Monoclinic HfZrCoAs from first principles

The starting structure is a calculated one, made by putting other elements into a structure from the Materials Project or the Crystallography Open Database and relaxing it with the learned potential PET-OMat.

Method
The geometry is from r2SCAN (our DFT code, 500 eV cutoff) under symmetry constraints. Single-point runs followed with the hybrid HSE06 (our DFT code). Values from PBEsol (our DFT code) follow a separate relaxation.

Computing times, on virtual CPUs of a shared AMD EPYC server
Method | k-points | One run
r2SCAN (our DFT code) | 7×10×5 | 2.8 min on 1 CPU
r2SCAN (VASP) | 7×10×5 | not given
PBEsol (our DFT code) | 7×10×5 | 74 s on 1 CPU
mBEEF (VASP) | 7×10×5 | not given
r2SCAN (our DFT code, second run) | 7×10×5 | 91 s on 1 CPU
HSE06 (our DFT code) | 7×10×5 | 95 s on 8 CPUs
HISS (our DFT code) | 7×10×5 | 1.8 min on 8 CPUs
PBEsol+DMFT (w2dynamics) | 10×8×6 | not given
One run is the wall time to compute the 8-atom cell from scratch, at fixed geometry with those k-points, plus any analysis of its bands, orbitals and charges, which differs between methods. DMFT's k-points and times are for primitive cells, which can have fewer atoms, and one run covers its bands and all the iterations of its loop.

The properties listed below are for a state with no moment on Co. HSE06 tends to make a metal's bands too wide and its moments too large, so a GGA is often nearer to measurement. The density of states is a broadened average over interpolated bands, and can be 20% or more from the value at the Fermi level itself.

Structure
The crystal is monoclinic (P21/m). Its primitive cell in extended XYZ format, in Å:
8
Lattice="5.3032 0 0.0037 0 3.6686 0 -2.5182 0 7.1137" pbc="T T T"
Co 2.599 2.751 2.093
Co 0.186 0.917 5.025
As -1.294 2.751 5.61
As 4.079 0.917 1.507
Zr 1.382 2.751 6.488
Zr 1.403 0.917 0.63
Hf 0.151 2.751 3.156
Hf 2.634 0.917 3.962

Properties
Formation energy (eV/atom): r2SCAN gives −0.812, PBEsol gives −0.840
Volume per atom (Å³): r2SCAN gives 17.30, PBEsol gives 16.88
Bulk modulus (GPa): PBEsol gives 159
Density of states at E_F (states/eV per atom): r2SCAN gives 0.64, HSE06 gives 0.48, PBEsol gives 0.74
Shear modulus (GPa): PBEsol gives 82
Debye temperature from elasticity (K): PBEsol gives 372

It has no band gap in r2SCAN, and the states at the Fermi level are mainly Zr d and Co d. It has none in HSE06 or HISS either. Dynamical mean-field theory (PBEsol+DMFT in w2dynamics; U = 7.3 eV and J = 0.88 eV on Co d; a static U of 2 eV on As p) describes the paramagnet at 600 K. Such results depend on U and J, and some true Mott insulators stay metals. The paramagnet is a Fermi liquid. It has a mass enhancement of 1.1 and no large unscreened d moment.

Stability
At 0 K, PBEsol finds no imaginary vibration at the zone centre.